MoCrS2Se2 (P3m1)

The starting structure is that of MoSSe (P-3m1), with 1/2 of the Mo replaced by Cr in one ordered arrangement.

Method
PBE+D3(BJ): plane-wave DFT (VASP), gave the structure
MACE-MPA-0+D3(BJ): machine-learned potential, relaxed for itself

Computing times, on virtual CPUs of a shared server
Method | k-points | Work | Runs | Total CPU time
PBE+D3(BJ) (VASP) | 4×4×2 to 9×9×2 | 3 cells of 6 to 24 atoms, relaxed, some with phonons and elastic constants | 47 | 4 h
MACE-MPA-0+D3(BJ) | n/a | 3 cells of 6 to 24 atoms, relaxed, some with phonons and elastic constants | 83 | 0.6 min
This crystal was computed as one of a series. A total includes any relaxation, mostly from another method's geometry, and further runs for band edges, spin states, other properties or references, whose cells and meshes can differ.

The properties listed below are for a state with no moment on Cr. The formation energy's elemental references include the S8 molecule.

Properties
Formation energy (eV/atom): PBE+D3(BJ) gives −0.719, MACE-MPA-0+D3(BJ) gives −0.690
Bulk modulus (GPa): PBE+D3(BJ) gives 54, MACE-MPA-0+D3(BJ) gives 49
Shear modulus (GPa): PBE+D3(BJ) gives 31, MACE-MPA-0+D3(BJ) gives 20

Stability
At 0 K, PBE+D3(BJ) finds no imaginary vibration at the zone centre.

Structure
data_MoCrS2Se2
_symmetry_space_group_name_H-M 'P3m1'
_symmetry_Int_Tables_number 156
_cell_length_a 3.167
_cell_length_b 3.167
_cell_length_c 12.294
_cell_angle_alpha 90
_cell_angle_beta 90
_cell_angle_gamma 120
loop_
_atom_site_label
_atom_site_fract_x
_atom_site_fract_y
_atom_site_fract_z
S1 0.3333 0.6667 0.3909
S2 0.6667 0.3333 0.6207
Cr1 0 0 0.7344
Se1 0.6667 0.3333 0.8638
Se2 0.3333 0.6667 0.1248
Mo1 0 0 0.2654

Cr has 3 S at 2.30 and 3 Se at 2.42 Å; Mo has 3 S at 2.39 and 3 Se at 2.52 Å.